Relaxed structures: SmFe2C2

Biaxial strain was applied to SmFe2C2 in the (100) plane. Positive strain is tensile. Indices refer to the conventional cell of the ordered crystal (I4/mmm). The atoms and the rest of the lattice relaxed, so that the only stress is the imposed one.

SmFe2C2 (I4/mmm), -1.5% biaxial strain in the (100) plane, spin-polarized, relaxed in PBEsol:
{"group": "Immm", "cell": {"a": 3.366, "b": 3.443, "c": 9.725}, "sites": [["C", "4i", 0, 0, 0.3366], ["Fe", "4j", 0, 0.5, 0.2511], ["Sm", "2a", 0, 0, 0]]}

SmFe2C2 (I4/mmm), +1.5% biaxial strain in the (100) plane, spin-polarized, relaxed in PBEsol:
{"group": "Immm", "cell": {"a": 3.391, "b": 3.468, "c": 10.021}, "sites": [["C", "4i", 0, 0, 0.3329], ["Fe", "4j", 0, 0.5, 0.2511], ["Sm", "2a", 0, 0, 0]]}

SmFe2C2 (I4/mmm), +3% biaxial strain in the (100) plane, spin-polarized, relaxed in PBEsol:
{"group": "Immm", "cell": {"a": 3.366, "b": 3.519, "c": 10.169}, "sites": [["C", "4i", 0, 0, 0.3312], ["Fe", "4j", 0, 0.5, 0.2521], ["Sm", "2a", 0, 0, 0]]}

SmFe2C2 (I4/mmm), +3% biaxial strain in the (100) plane, other dimensions held, spin-polarized, relaxed in PBEsol:
{"group": "Immm", "cell": {"a": 3.417, "b": 3.519, "c": 10.169}, "sites": [["C", "4i", 0, 0, 0.329], ["Fe", "4j", 0, 0.5, 0.2514], ["Sm", "2a", 0, 0, 0]]}
